Ti4CN3 (C2/m)

The starting structure is that of TiN (Fm-3m), with 1/4 of the N replaced by C in one ordered arrangement.

PBE: plane-wave DFT (Quantum ESPRESSO), gave the structure
MACE-MPA-0: machine-learned potential, relaxed for itself

Computing times, on virtual CPUs of a shared server
Method | k-points | One run
PBE (Quantum ESPRESSO) | 14×14×8 | 2.7 min on 16 CPUs
MACE-MPA-0 | n/a | under 1 s on 1 CPU
One run is the wall time to compute the 8-atom cell from scratch, at fixed geometry with those k-points, plus any analysis of its bands, orbitals and charges, which differs between methods.

The density of states is a broadened average over interpolated bands, and can be 20% or more from the value at the Fermi level itself. The formation energy's elemental references include diamond-cubic C.

The crystal is monoclinic (C2/m). Its primitive cell in extended XYZ format, in Å:
8
Lattice="0.8694 -4.9337 -1.5081 0.8694 -4.9337 1.5081 -5.2257 0 0" pbc="T T T"
C 0 0 0
N -0.011 -7.39 0
N -3.476 -2.477 0
N -1.743 -4.934 0
Ti -1.757 -8.649 0
Ti -1.73 -1.219 0
Ti 0.004 -3.712 0
Ti -3.491 -6.155 0

Property | Method and value
Formation energy (eV/atom) | PBE gives −1.555, MACE-MPA-0 gives −1.590
Volume per atom (Å³) | PBE gives 9.72, MACE-MPA-0 gives 9.64
Bulk modulus (GPa) | MACE-MPA-0 gives 271
Density of states at E_F (states/eV per atom) | PBE gives 0.38

It has no band gap in PBE, and the states at the Fermi level are mainly Ti d.

At 0 K, MACE-MPA-0 finds no imaginary vibration in a supercell of 64 atoms.